Relaxed structures from a DFT study of Zr on Ti's site in TiO2 (P42/mnm)

They can include metastable forms and reference structures, such as a clean host or a free molecule. Learned potentials proposed many of the starting structures, and made any amorphous part.

A periodic cell (O52Ti25Zr), relaxed in r2SCAN:
78
Lattice="9.1927 0 -2.9531 0 4.5963 -8.8593 4.5963 9.1927 0" pbc="T T T"
Ti 6.879 6.894 -10.331
O 10.096 8.287 -10.321
O 8.285 10.079 -10.334
Ti 11.457 11.464 -10.328
O 10.085 12.883 -10.324
O 8.264 5.525 -10.209
Ti 4.595 4.61 -8.857
O 1.461 6.048 -8.857
O 10.601 6.002 -8.855
O 3.23 7.822 -8.858
Ti 4.609 9.212 -8.87
O 5.986 10.621 -8.858
O 10.572 10.583 -8.852
O 7.783 12.41 -8.863
O 12.376 12.384 -8.862
Ti 9.205 4.596 -8.789
O 5.972 6.013 -8.847
O 7.783 7.805 -8.848
Ti 9.179 9.178 -8.85
O 5.492 3.702 -7.391
O 3.699 5.502 -7.373
Ti 2.33 6.922 -7.369
Ti 6.895 6.899 -7.378
O 5.505 8.31 -7.394
O 10.091 8.29 -7.381
O 3.697 10.099 -7.39
O 8.288 10.09 -7.379
O 12.892 10.101 -7.415
Ti 6.915 11.499 -7.368
Ti 11.494 11.5 -7.394
O 0.928 3.671 -7.264
O 8.287 5.501 -7.348
O 3.224 3.188 -5.894
O 7.777 3.209 -5.915
Ti 4.599 4.598 -5.908
Ti 9.181 4.582 -5.881
O 5.995 5.995 -5.905
O 10.58 5.983 -5.914
O 3.213 7.807 -5.898
O 7.8 7.793 -5.905
Ti 4.608 9.21 -5.931
Ti 9.2 9.193 -5.906
O 6.015 10.583 -5.896
O 10.569 10.6 -5.918
O 12.863 10.119 -4.557
O 5.506 8.288 -4.465
Ti 2.308 2.282 -4.42
Ti 6.876 2.297 -4.445
O 0.903 3.685 -4.396
O 5.505 3.698 -4.431
O 10.097 3.689 -4.423
O 3.703 5.499 -4.432
O 8.288 5.478 -4.416
Ti 2.304 6.896 -4.428
Ti 6.903 6.892 -4.434
Ti 11.462 6.861 -4.443
O 10.095 8.287 -4.438
O 8.303 10.088 -4.421
Zr 9.183 0.01 -2.953
O 1.419 1.402 -2.951
O 6.013 1.375 -2.951
O 3.221 3.206 -2.959
O 7.81 3.164 -2.955
Ti 4.611 4.614 -2.96
O 6.008 5.985 -2.964
O 10.564 5.965 -2.953
O 12.33 7.741 -2.954
O 3.194 7.784 -2.957
O 7.82 7.776 -2.964
Ti 4.606 9.186 -3.015
Ti 9.195 9.174 -2.953
Ti 9.187 4.569 -2.938
O 5.527 8.265 -1.593
O 3.708 0.905 -1.487
Ti 2.339 2.327 -1.485
O 5.508 3.709 -1.48
O 3.698 5.501 -1.488
Ti 6.907 6.887 -1.479

A periodic cell (O52Ti25Zr, charge +2), relaxed in r2SCAN:
78
Lattice="9.1927 0 -2.9531 0 4.5963 -8.8593 4.5963 9.1927 0" pbc="T T T"
Ti 6.842 6.997 -10.272
O 10.083 8.179 -10.33
O 8.3 10.052 -10.328
Ti 11.452 11.396 -10.262
O 10.091 12.842 -10.312
O 8.306 5.656 -10.055
Ti 4.618 4.657 -8.889
O 3.114 7.684 -8.868
Ti 4.59 9.218 -8.874
O 5.949 10.64 -8.893
O 7.811 12.395 -8.853
O 12.373 12.373 -8.882
Ti 9.314 4.64 -8.784
O 5.981 6.012 -8.826
O 7.743 7.845 -8.814
Ti 9.177 9.148 -8.782
O 10.579 10.551 -8.832
O 0.834 3.734 -7.357
O 5.494 3.73 -7.395
O 3.677 5.507 -7.393
O 5.474 8.277 -7.407
O 10.094 8.275 -7.356
O 3.676 10.038 -7.393
O 8.28 10.076 -7.395
O 12.898 10.127 -7.427
Ti 6.807 11.639 -7.42
Ti 11.485 11.566 -7.409
O 8.302 5.503 -7.329
Ti 6.916 6.849 -7.335
Ti 11.483 6.916 -7.251
Ti 2.455 7.024 -7.192
O 3.196 3.228 -5.952
Ti 4.734 9.234 -5.958
O 7.734 3.239 -5.914
Ti 9.118 4.55 -5.867
Ti 4.569 4.594 -5.933
O 1.485 5.995 -5.874
O 5.992 5.994 -5.881
O 10.583 5.962 -5.901
O 7.777 7.801 -5.879
Ti 9.149 9.274 -5.906
O 6.022 10.606 -5.941
O 10.534 10.63 -5.938
O 3.238 7.839 -5.824
O 12.809 10.204 -4.671
Ti 6.763 2.318 -4.458
O 5.513 8.305 -4.453
O 10.098 8.258 -4.462
Ti 2.322 2.306 -4.443
O 10.075 3.595 -4.413
O 0.902 3.686 -4.383
O 5.466 3.713 -4.398
O 3.701 5.511 -4.429
O 8.28 5.455 -4.387
Ti 11.368 6.805 -4.373
Ti 6.914 6.909 -4.428
O 8.359 10.121 -4.401
O 1.438 1.398 -3.066
Ti 4.538 9.265 -3.084
O 3.202 3.204 -2.984
Ti 4.589 4.725 -2.963
O 12.328 7.663 -2.953
Ti 9.253 9.115 -2.953
Zr 8.699 0.177 -2.913
O 6.241 1.222 -2.932
O 7.797 3.138 -2.94
Ti 9.218 4.461 -2.95
O 10.544 5.923 -2.927
O 5.936 6.095 -2.88
O 3.264 7.756 -2.891
O 7.824 7.784 -2.946
O 3.836 0.95 -1.552
Ti 2.39 2.299 -1.589
O 5.467 3.693 -1.49
O 3.632 5.431 -1.458
Ti 7.059 6.813 -1.451
O 5.68 8.693 -1.339
O 1.459 0.734 -0.599

A periodic cell (O128Ti63Zr), relaxed in r2SCAN:
192
Lattice="-9.1927 -9.1927 0 9.1927 -9.1927 0 0 -9.1927 11.8124" pbc="T T T"
O -1.379 -15.21 -0.001
Ti 0.002 -13.795 0
O -3.201 -12.394 -0.001
O 1.4 -12.395 0
O -6.017 -10.576 0.002
O -1.399 -10.594 0.001
O 3.201 -10.594 0.001
Ti -4.599 -9.191 -0.001
Ti 0 -9.194 0
Ti 4.598 -9.198 0
O -3.201 -7.794 -0.001
O 1.399 -7.794 -0.001
O 6.018 -7.813 -0.001
O -7.738 -7.739 0.001
O -5.977 -5.978 0
O -1.401 -5.994 -0.001
O 3.2 -5.993 0
Ti -4.596 -4.597 0
Ti -0.003 -4.594 -0.001
Ti 4.594 -4.596 0
O 1.381 -3.18 0
O -1.454 -1.455 -0.001
Ti -2.305 -16.08 1.488
Ti 2.324 -16.066 1.492
O -3.698 -14.688 1.476
O 0.905 -14.689 1.482
O -5.496 -12.892 1.477
O -0.903 -12.896 1.472
O 3.696 -12.889 1.481
Ti -6.887 -11.498 1.493
Ti -2.299 -11.494 1.474
Ti 2.3 -11.496 1.476
Ti 6.872 -11.516 1.492
O -3.701 -10.098 1.471
O 0.902 -10.095 1.47
O 5.494 -10.099 1.482
O -5.494 -8.291 1.481
O -0.902 -8.293 1.47
O 3.701 -8.291 1.471
Ti -2.3 -6.891 1.474
Ti 2.299 -6.895 1.474
O -3.695 -5.498 1.481
O 0.903 -5.493 1.471
O -0.903 -3.702 1.481
O -0.927 -17.459 1.603
O -8.267 -10.119 1.599
O -3.2 -12.394 2.95
O -1.399 -10.594 2.947
Ti 0.001 -9.194 2.937
O -3.199 -7.797 2.949
O 1.399 -7.793 2.946
O 3.2 -5.995 2.949
Ti 0.004 -18.387 3.029
O -3.217 -16.972 2.967
O 1.406 -16.983 2.963
O -1.415 -15.168 2.97
O 3.205 -15.183 2.97
Ti -4.596 -13.791 2.957
Ti -0.004 -13.79 2.956
Ti 4.596 -13.79 2.954
O -7.779 -12.411 2.97
O 1.397 -12.392 2.951
O 5.99 -12.398 2.97
O -5.977 -10.608 2.967
O 3.199 -10.591 2.951
O 7.788 -10.603 2.963
Ti -4.594 -9.197 2.954
Ti 4.595 -9.19 2.956
O -1.397 -5.996 2.95
Ti 0.004 -4.598 2.954
O 3.695 -17.49 4.43
Ti -2.305 -16.081 4.441
Ti 2.294 -16.094 4.442
O -3.7 -14.686 4.434
O 0.897 -14.693 4.431
O 5.496 -14.69 4.428
O -5.494 -12.894 4.434
O -0.898 -12.886 4.431
O 3.696 -12.89 4.429
O 8.297 -12.888 4.43
Ti -6.887 -11.501 4.442
Ti -2.301 -11.494 4.425
Ti 2.301 -11.495 4.425
Ti 6.903 -11.485 4.44
O -3.692 -10.091 4.43
O 0.902 -10.094 4.41
O 5.498 -10.09 4.43
O -0.902 -8.293 4.409
O 3.691 -8.297 4.431
Ti -2.302 -6.893 4.422
Ti 2.3 -6.893 4.425
O 0.898 -5.502 4.431
O 0.904 -19.293 4.474
O -0.907 -17.481 4.474
O -1.398 -19.784 5.919
Ti -0.003 -18.385 5.941
O -3.204 -16.985 5.913
O 1.398 -16.988 5.918
O -5.995 -15.188 5.902
O -1.402 -15.183 5.915
O 3.198 -15.189 5.911
O 7.79 -15.183 5.898
Ti -4.597 -13.791 5.911
Ti 0 -13.79 5.906
Ti 4.598 -13.79 5.901
O -7.79 -12.397 5.914
O -3.199 -12.391 5.902
O 1.402 -12.397 5.898
O 5.995 -12.393 5.91
O -5.989 -10.596 5.914
O -1.398 -10.591 5.894
O 3.204 -10.596 5.899
Ti -4.597 -9.194 5.906
Ti 0 -9.193 5.871
Ti 4.596 -9.194 5.906
O -3.203 -7.792 5.897
O 1.398 -7.795 5.893
Ti 0 -4.598 5.906
O 0.905 -10.099 7.337
O -0.905 -8.287 7.337
O -0.898 -22.078 7.381
Ti -2.301 -20.688 7.387
Ti 2.301 -20.687 7.389
O -3.691 -19.284 7.381
O 0.901 -19.287 7.402
O -5.499 -17.489 7.381
O -0.902 -17.486 7.403
O 3.691 -17.489 7.382
Ti -6.903 -16.095 7.371
Ti -2.302 -16.085 7.387
Ti 2.3 -16.087 7.388
Ti 6.888 -16.082 7.37
O -8.297 -14.692 7.382
O -3.697 -14.69 7.384
O 0.898 -14.695 7.381
O 5.493 -14.686 7.378
O -5.497 -12.89 7.384
O -0.897 -12.888 7.381
O 3.7 -12.894 7.378
Ti -2.292 -11.484 7.371
Ti 2.306 -11.498 7.372
O -3.695 -10.09 7.382
O -7.788 -16.979 8.848
O 5.976 -16.971 8.845
O -5.99 -15.182 8.843
O 7.777 -15.168 8.843
O -3.205 -12.397 8.843
O 1.413 -12.41 8.843
O -1.406 -10.6 8.849
O 3.215 -10.607 8.844
Ti 0.001 -9.195 8.786
Ti -0.004 -22.982 8.858
O -3.2 -21.586 8.863
O 1.397 -21.584 8.862
O -1.399 -19.787 8.866
O 3.198 -19.784 8.863
Ti -4.597 -18.391 8.857
Ti -0.001 -18.387 8.877
Ti 4.594 -18.383 8.858
O -3.199 -16.989 8.861
O 1.399 -16.987 8.866
O -1.397 -15.188 8.861
O 3.2 -15.187 8.862
Ti -4.597 -13.79 8.858
Ti 0.004 -13.791 8.856
Ti 4.596 -13.789 8.854
O 8.264 -17.459 10.209
O 0.925 -10.12 10.213
O 0.904 -23.88 10.33
O -0.904 -22.088 10.342
O 3.695 -22.083 10.331
Ti -2.299 -20.686 10.338
Ti 2.3 -20.689 10.338
O -3.701 -19.289 10.34
O 0.902 -19.288 10.342
O 5.494 -19.29 10.331
O -5.494 -17.481 10.331
O -0.903 -17.486 10.342
O 3.701 -17.483 10.342
Ti -6.87 -16.064 10.32
Ti -2.301 -16.085 10.336
Ti 2.299 -16.087 10.338
Ti 6.885 -16.078 10.319
O -3.696 -14.691 10.33
O 0.903 -14.685 10.34
O 5.495 -14.688 10.336
O -0.905 -12.892 10.33
O 3.696 -12.892 10.335
Ti -2.323 -11.515 10.32
Ti 2.302 -11.5 10.325
Zr 9.187 -18.381 11.811
O -3.216 -12.411 11.811

A periodic cell (O128Ti63Zr, charge +2), relaxed in r2SCAN:
192
Lattice="-9.1927 -9.1927 0 9.1927 -9.1927 0 0 -9.1927 11.8124" pbc="T T T"
O -1.359 -15.244 0
Ti 0.039 -13.85 0.001
O -3.178 -12.401 0.007
O 1.428 -12.431 0.001
O -5.964 -10.575 0.027
O -1.366 -10.607 0.003
O 3.242 -10.627 -0.001
Ti 4.629 -9.257 0.005
Zr 8.704 -9.005 0.045
O 6.225 -7.946 0.022
O -3.155 -7.809 0.003
O 1.429 -7.801 0.002
O -1.37 -5.998 0.005
O 3.213 -5.978 0.002
O -3.234 -3.267 -0.001
Ti -4.612 -13.72 0.05
O 3.758 -8.289 1.447
Ti -2.342 -15.991 1.533
O 0.92 -14.794 1.473
O -3.709 -14.677 1.466
O -5.504 -12.872 1.486
O -0.86 -12.92 1.465
O 3.694 -12.948 1.474
Ti 6.899 -11.565 1.516
Ti -2.251 -11.5 1.482
Ti 2.317 -11.522 1.48
Ti -6.986 -11.379 1.473
O -8.359 -10.056 1.502
O -3.666 -10.097 1.481
O 0.927 -10.112 1.462
O 5.524 -10.132 1.49
O -5.483 -8.291 1.465
O -0.874 -8.303 1.465
Ti -2.263 -6.896 1.481
Ti 2.336 -6.899 1.468
O -3.711 -5.541 1.472
O 0.939 -5.486 1.47
O -0.892 -3.719 1.478
Ti 2.467 -15.994 1.671
O -0.877 -17.32 1.762
Ti 4.683 -13.758 2.947
O -3.17 -12.405 2.946
O -1.369 -10.608 2.948
O 3.222 -10.607 2.942
O 7.809 -10.611 2.943
Ti -4.57 -9.211 2.947
Ti 0.022 -9.197 2.905
O 1.431 -7.807 2.926
O -1.383 -5.995 2.947
O 3.228 -5.993 2.94
Ti 0.095 -18.385 3.033
O -3.203 -16.965 2.975
O 1.489 -17.009 2.978
O 3.25 -15.171 3.034
O -1.429 -15.123 2.991
Ti 0.017 -13.803 2.965
Ti -4.613 -13.745 2.976
O -7.788 -12.374 2.958
O 1.427 -12.417 2.95
O 6.018 -12.415 2.976
O -6.004 -10.567 2.953
Ti 4.63 -9.195 2.951
O -3.183 -7.8 2.951
Ti 0.045 -4.593 2.957
O 3.724 -17.496 4.45
O -3.688 -14.677 4.432
O 0.922 -14.716 4.434
O 5.51 -14.688 4.438
O -5.473 -12.873 4.435
O -0.857 -12.891 4.432
O 3.72 -12.889 4.418
O 8.316 -12.889 4.428
Ti -6.861 -11.493 4.444
Ti -2.287 -11.517 4.425
Ti 2.335 -11.5 4.423
O -3.678 -10.112 4.423
O 0.926 -10.107 4.397
O 5.533 -10.097 4.422
O -0.878 -8.298 4.396
O 3.715 -8.312 4.42
Ti -2.284 -6.896 4.415
Ti 2.334 -6.893 4.388
O 0.921 -5.505 4.418
O 0.931 -19.284 4.494
O -0.876 -17.481 4.486
Ti -2.273 -16.1 4.465
Ti 6.962 -11.452 4.458
Ti 2.298 -16.141 4.555
Ti 0.039 -9.213 5.808
O -1.371 -19.795 5.929
Ti -4.574 -18.39 5.901
O -3.174 -16.985 5.917
O -5.968 -15.187 5.862
O -1.37 -15.183 5.923
O 3.219 -15.192 5.931
Ti -9.166 -13.786 5.9
Ti -4.543 -13.81 5.907
Ti 0.04 -13.797 5.912
Ti 4.6 -13.758 5.883
O -7.77 -12.397 5.907
O -3.162 -12.393 5.916
O 1.429 -12.395 5.906
O 6.013 -12.394 5.907
O -5.961 -10.609 5.922
O -1.372 -10.592 5.886
O 3.219 -10.598 5.907
Ti -4.566 -9.204 5.908
O -3.184 -7.795 5.895
O 1.419 -7.807 5.858
O -1.39 -5.989 5.893
Ti -0.005 -18.397 5.957
O 1.412 -16.993 5.96
Ti -6.88 -16.116 7.295
Ti 6.883 -16.055 7.35
O 0.911 -10.087 7.328
O -0.902 -8.28 7.317
O -0.873 -22.091 7.385
Ti -2.291 -20.721 7.406
Ti 2.327 -20.699 7.393
O -3.659 -19.302 7.37
O 0.924 -19.3 7.407
O -5.453 -17.49 7.364
O -0.872 -17.492 7.413
O 3.707 -17.507 7.385
Ti -2.261 -16.084 7.403
O -8.274 -14.7 7.366
O -3.678 -14.705 7.382
O 0.946 -14.67 7.412
O 5.499 -14.67 7.37
O -5.48 -12.911 7.387
O -0.867 -12.886 7.378
O 3.693 -12.889 7.404
Ti -2.234 -11.451 7.368
Ti 2.297 -11.471 7.386
O -3.646 -10.088 7.397
Ti 2.33 -16.079 7.45
O -7.766 -16.996 8.743
Ti -0.046 -9.13 8.705
Ti -4.532 -18.395 8.845
O 5.957 -16.948 8.825
O -5.97 -15.215 8.804
O 7.767 -15.149 8.831
Ti -4.57 -13.789 8.839
Ti 4.628 -13.795 8.825
O -3.185 -12.418 8.82
Ti 0.02 -23.018 8.851
O -3.174 -21.607 8.873
O 1.421 -21.613 8.867
O -1.373 -19.805 8.87
O 3.22 -19.802 8.872
Ti 0.032 -18.407 8.875
Ti 4.601 -18.386 8.861
O -3.14 -17.002 8.856
O 1.432 -16.996 8.885
O -1.37 -15.179 8.868
O 3.239 -15.192 8.881
Ti 0.023 -13.757 8.865
O 1.359 -12.275 8.923
O -1.317 -10.632 8.893
O 3.219 -10.568 8.852
O 8.22 -17.399 10.081
Ti -6.809 -16.099 10.192
O 0.91 -23.98 10.335
O -0.863 -22.117 10.348
O 3.694 -22.137 10.331
Ti 2.308 -20.722 10.338
O -3.666 -19.313 10.338
O 0.929 -19.307 10.346
O 5.526 -19.322 10.315
O -5.385 -17.461 10.297
O -0.868 -17.495 10.342
Ti -2.258 -16.087 10.341
Ti 6.814 -16.026 10.294
O -3.704 -14.732 10.333
O 0.947 -14.668 10.335
O -0.915 -12.932 10.342
O 3.709 -12.862 10.332
Ti -2.362 -11.598 10.317
Ti -2.245 -20.704 10.35
O 3.759 -17.48 10.371
Ti 2.332 -16.086 10.367
O 5.478 -14.686 10.358
Ti 2.436 -11.503 10.354
O 1.091 -9.695 10.475
O -7.744 -17.654 11.215
Ti -4.538 -18.374 11.799
Ti 0.034 -18.397 11.798
O -6.081 -15.312 11.801
Ti -4.615 -13.849 11.796
Ti 0.04 -13.787 11.807
O 1.376 -12.311 11.782
O -1.445 -10.72 11.794

A periodic cell (O52Ti25Zr, charge +2), relaxed in HSE06:
78
Lattice="9.1927 0 -2.9531 0 4.5963 -8.8593 4.5963 9.1927 0" pbc="T T T"
Ti 6.84 7.004 -10.276
O 10.084 8.186 -10.335
O 8.309 10.046 -10.319
Ti 11.453 11.388 -10.253
O 10.082 12.856 -10.315
O 8.297 5.633 -10.072
Ti 4.629 4.664 -8.885
O 3.094 7.667 -8.869
Ti 4.605 9.253 -8.875
O 5.958 10.651 -8.89
O 7.807 12.383 -8.85
O 12.351 12.357 -8.879
Ti 9.336 4.664 -8.784
O 5.98 6.018 -8.828
O 7.747 7.826 -8.815
Ti 9.181 9.126 -8.764
O 10.583 10.555 -8.837
O 5.488 3.735 -7.388
O 3.685 5.497 -7.386
O 5.471 8.291 -7.409
O 10.093 8.278 -7.353
O 3.687 10.037 -7.394
O 8.3 10.054 -7.394
O 12.902 10.119 -7.424
Ti 11.477 11.581 -7.412
Ti 6.804 11.659 -7.426
O 0.839 3.738 -7.343
O 8.303 5.499 -7.331
Ti 6.917 6.842 -7.331
Ti 11.492 6.917 -7.229
Ti 2.467 7.038 -7.179
O 3.193 3.221 -5.951
Ti 4.76 9.232 -5.963
O 7.733 3.225 -5.918
Ti 9.097 4.543 -5.868
Ti 4.558 4.595 -5.93
O 1.484 6.007 -5.872
O 5.998 6.005 -5.884
O 10.592 5.97 -5.901
O 7.767 7.787 -5.878
Ti 9.149 9.284 -5.901
O 6.03 10.608 -5.945
O 10.533 10.639 -5.93
O 3.24 7.832 -5.831
O 12.792 10.183 -4.656
O 10.091 8.265 -4.452
Ti 2.312 2.304 -4.44
Ti 6.755 2.312 -4.45
O 10.063 3.604 -4.412
O 0.897 3.705 -4.395
O 5.464 3.717 -4.403
O 8.292 5.446 -4.4
O 3.71 5.503 -4.419
Ti 11.352 6.804 -4.369
Ti 6.915 6.911 -4.43
O 5.506 8.314 -4.449
O 8.346 10.102 -4.408
O 1.428 1.422 -3.075
Ti 4.525 9.283 -3.097
O 3.201 3.185 -2.979
Ti 9.226 4.441 -2.956
Ti 4.613 4.735 -2.969
O 12.313 7.654 -2.957
Ti 9.245 9.112 -2.952
Zr 8.719 0.151 -2.917
O 6.19 1.267 -2.931
O 7.793 3.138 -2.936
O 10.548 5.923 -2.933
O 5.96 6.082 -2.885
O 3.25 7.758 -2.901
O 7.821 7.769 -2.948
Ti 2.404 2.303 -1.593
O 3.825 0.925 -1.543
O 5.467 3.704 -1.479
O 3.652 5.429 -1.463
Ti 7.092 6.788 -1.452
O 5.684 8.729 -1.349
O 1.448 0.733 -0.624

A periodic cell (O52Ti25Zr), relaxed in HSE06:
78
Lattice="9.1927 0 -2.9531 0 4.5963 -8.8593 4.5963 9.1927 0" pbc="T T T"
Ti 6.883 6.895 -10.328
O 10.088 8.295 -10.325
O 8.292 10.074 -10.333
Ti 11.455 11.462 -10.327
O 10.078 12.888 -10.327
O 8.27 5.52 -10.211
Ti 4.598 4.608 -8.857
O 10.611 6.01 -8.853
O 1.469 6.056 -8.857
O 3.222 7.815 -8.859
Ti 4.61 9.207 -8.869
O 5.993 10.627 -8.86
O 10.581 10.588 -8.854
O 7.772 12.404 -8.862
O 12.368 12.375 -8.858
Ti 9.205 4.6 -8.79
O 5.98 6.017 -8.845
O 7.778 7.8 -8.845
Ti 9.179 9.177 -8.849
O 5.484 3.707 -7.391
O 3.705 5.495 -7.375
O 8.295 5.494 -7.351
Ti 2.329 6.923 -7.368
Ti 6.896 6.898 -7.376
O 5.499 8.314 -7.39
O 10.084 8.297 -7.38
O 3.704 10.091 -7.387
O 8.297 10.083 -7.381
O 12.897 10.094 -7.414
Ti 6.916 11.498 -7.365
Ti 11.493 11.502 -7.397
O 0.925 3.675 -7.261
O 3.217 3.183 -5.896
O 7.77 3.203 -5.918
Ti 4.598 4.594 -5.909
Ti 9.179 4.582 -5.88
O 6.001 6 -5.906
O 10.59 5.99 -5.911
O 3.203 7.798 -5.901
O 7.792 7.788 -5.905
Ti 4.61 9.209 -5.93
Ti 9.202 9.196 -5.905
O 6.023 10.587 -5.894
O 10.576 10.606 -5.916
O 12.868 10.115 -4.556
O 5.498 8.295 -4.46
Ti 2.307 2.281 -4.418
Ti 6.876 2.296 -4.446
O 0.896 3.694 -4.398
O 5.496 3.704 -4.43
O 10.09 3.697 -4.425
O 3.71 5.491 -4.432
O 8.294 5.475 -4.422
Ti 2.304 6.896 -4.428
Ti 6.902 6.891 -4.438
Ti 11.462 6.861 -4.443
O 10.087 8.293 -4.437
O 8.31 10.083 -4.42
Zr 9.189 0.005 -2.954
O 1.427 1.411 -2.955
O 3.212 3.201 -2.957
O 7.803 3.159 -2.953
Ti 4.611 4.615 -2.961
O 6.015 5.989 -2.966
O 10.572 5.972 -2.953
O 12.323 7.733 -2.953
O 3.184 7.776 -2.96
O 7.813 7.773 -2.967
Ti 4.6 9.187 -3.016
Ti 9.193 9.176 -2.953
O 6.024 1.383 -2.949
Ti 9.186 4.575 -2.94
O 5.522 8.269 -1.598
O 3.715 0.9 -1.485
Ti 2.339 2.328 -1.486
O 5.501 3.714 -1.48
O 3.705 5.493 -1.487
Ti 6.906 6.887 -1.483

A periodic cell (O52Ti25Zr, charge +2), relaxed in DD-RSH-CAM:
78
Lattice="9.1927 0 -2.9531 0 4.5963 -8.8593 4.5963 9.1927 0" pbc="T T T"
Ti 6.844 6.992 -10.283
O 10.094 8.198 -10.333
O 8.319 10.034 -10.318
Ti 11.448 11.391 -10.254
O 10.076 12.861 -10.316
O 8.288 5.619 -10.092
Ti 4.633 4.663 -8.881
O 3.074 7.647 -8.866
Ti 4.617 9.266 -8.874
O 5.967 10.651 -8.892
O 7.806 12.374 -8.856
O 12.341 12.35 -8.874
Ti 9.328 4.679 -8.783
O 5.978 6.025 -8.829
O 10.674 6.017 -8.827
O 7.751 7.818 -8.817
Ti 9.183 9.123 -8.763
O 10.581 10.556 -8.836
O 5.487 3.741 -7.386
O 3.687 5.499 -7.377
O 5.47 8.304 -7.402
O 10.097 8.279 -7.352
O 3.688 10.041 -7.394
O 8.311 10.045 -7.386
O 12.902 10.12 -7.423
Ti 11.466 11.576 -7.411
Ti 6.813 11.655 -7.421
O 0.851 3.738 -7.327
O 8.303 5.497 -7.332
Ti 6.915 6.851 -7.333
Ti 11.5 6.914 -7.238
Ti 2.466 7.036 -7.182
Ti 4.744 9.239 -5.96
O 3.191 3.221 -5.948
O 7.738 3.222 -5.922
Ti 9.1 4.546 -5.869
Ti 4.563 4.596 -5.922
O 5.996 6.01 -5.884
O 10.599 5.981 -5.898
O 7.763 7.786 -5.877
Ti 9.162 9.275 -5.896
O 6.026 10.611 -5.947
O 10.534 10.644 -5.917
O 3.239 7.827 -5.836
O 12.781 10.163 -4.643
Ti 2.309 2.305 -4.449
Ti 6.777 2.317 -4.446
O 10.065 3.614 -4.417
O 0.893 3.715 -4.405
O 5.47 3.719 -4.403
O 8.294 5.445 -4.406
O 3.715 5.5 -4.411
Ti 11.359 6.808 -4.372
Ti 6.905 6.914 -4.431
O 5.498 8.324 -4.446
O 10.09 8.267 -4.437
O 8.337 10.093 -4.413
O 1.417 1.433 -3.08
Ti 4.524 9.298 -3.098
O 3.197 3.175 -2.982
Ti 9.232 4.452 -2.963
Ti 4.62 4.715 -2.959
Zr 8.746 0.124 -2.91
O 6.15 1.298 -2.938
O 7.796 3.144 -2.933
O 10.551 5.925 -2.936
O 5.97 6.071 -2.887
O 12.304 7.659 -2.949
O 3.243 7.762 -2.907
O 7.821 7.757 -2.947
Ti 9.236 9.121 -2.949
Ti 2.398 2.293 -1.598
O 3.812 0.917 -1.537
O 5.476 3.71 -1.468
O 3.661 5.432 -1.463
Ti 7.112 6.773 -1.459
O 5.682 8.728 -1.372
O 1.433 0.725 -0.645

A periodic cell (O52Ti25Zr), relaxed in DD-RSH-CAM:
78
Lattice="9.1927 0 -2.9531 0 4.5963 -8.8593 4.5963 9.1927 0" pbc="T T T"
Ti 6.883 6.895 -10.326
O 10.085 8.298 -10.326
O 8.295 10.07 -10.333
Ti 11.456 11.461 -10.327
O 10.075 12.891 -10.328
O 8.272 5.517 -10.211
Ti 4.599 4.607 -8.858
O 10.615 6.013 -8.853
O 1.473 6.061 -8.858
O 3.219 7.812 -8.86
Ti 4.608 9.207 -8.867
O 5.996 10.629 -8.861
O 10.585 10.59 -8.854
O 7.769 12.399 -8.861
O 12.365 12.371 -8.857
Ti 9.205 4.6 -8.792
O 5.984 6.019 -8.846
O 7.775 7.797 -8.844
Ti 9.18 9.177 -8.85
O 5.481 3.71 -7.391
O 3.709 5.492 -7.376
O 8.299 5.491 -7.352
Ti 2.33 6.923 -7.37
Ti 6.895 6.898 -7.375
O 5.495 8.317 -7.39
O 10.08 8.3 -7.38
O 3.707 10.087 -7.386
O 8.301 10.08 -7.381
O 12.901 10.09 -7.414
Ti 6.915 11.496 -7.365
Ti 11.492 11.5 -7.396
O 0.923 3.677 -7.26
O 3.213 3.179 -5.897
O 7.767 3.2 -5.918
Ti 4.598 4.595 -5.909
Ti 9.18 4.583 -5.882
O 6.005 6.003 -5.906
O 10.593 5.994 -5.91
O 3.2 7.794 -5.901
O 7.789 7.785 -5.905
Ti 4.61 9.208 -5.929
Ti 9.202 9.196 -5.904
O 6.026 10.59 -5.894
O 10.58 10.609 -5.915
O 12.87 10.113 -4.555
O 5.495 8.298 -4.459
Ti 2.308 2.283 -4.418
Ti 6.877 2.298 -4.446
O 0.892 3.698 -4.398
O 5.492 3.708 -4.43
O 10.087 3.701 -4.426
O 3.714 5.488 -4.432
O 8.298 5.472 -4.423
Ti 2.304 6.896 -4.428
Ti 6.902 6.891 -4.438
Ti 11.462 6.862 -4.441
O 10.083 8.296 -4.436
O 8.313 10.08 -4.421
Zr 9.189 0.004 -2.954
O 1.43 1.415 -2.955
O 3.208 3.198 -2.957
O 7.799 3.158 -2.952
Ti 4.61 4.614 -2.96
O 6.018 5.992 -2.966
O 10.575 5.975 -2.952
O 12.319 7.728 -2.952
O 3.179 7.773 -2.96
O 7.809 7.771 -2.967
Ti 4.6 9.187 -3.015
Ti 9.193 9.177 -2.953
O 6.027 1.388 -2.949
Ti 9.187 4.576 -2.942
O 5.52 8.271 -1.599
O 3.719 0.898 -1.484
Ti 2.339 2.329 -1.485
O 5.498 3.718 -1.479
O 3.708 5.49 -1.486
Ti 6.906 6.887 -1.484
